Computed properties of FePtSi2 (P21)

The starting structure is that of CoSi (P2_13), with Co replaced by equal parts of Fe and Pt in one ordered arrangement.

PBE: plane-wave DFT (GPAW), gave the structure
PET-OMat-S: machine-learned potential, relaxed for itself

Computing times, on virtual CPUs of a shared server
Method | k-points | One run
PBE (GPAW) | 5×5×5 | 58 s on 4 CPUs
SCAN (VASP) | 5×5×5 | not given
PET-OMat-S | n/a | under 1 s on 1 CPU
One run is the wall time to compute the 8-atom cell from scratch, at fixed geometry with those k-points, plus any analysis of its bands, orbitals and charges, which differs between methods.

The properties listed below are for a state with no moment on Fe.

{"space_group": "P21 (No. 4)", "abc_angstrom": [4.62, 4.687, 4.721], "angles": [90, 91.89, 90], "sites": [["Si", "2a", 0.3561, 0.3376, 0.1214], ["Si", "2a", 0.1659, 0.6531, 0.5721], ["Fe", "2a", 0.3433, 0.1598, 0.6023], ["Pt", "2a", 0.1565, 0.8494, 0.0855]]}

At 0 K, PET-OMat-S finds no imaginary vibration in a supercell of 64 atoms.

Formation energy (eV/atom): PBE gives −0.400, PET-OMat-S gives −0.430
Volume per atom (Å³): PBE gives 12.77, PET-OMat-S gives 12.65
Bulk modulus (GPa): PET-OMat-S gives 197

It has no band gap in PBE.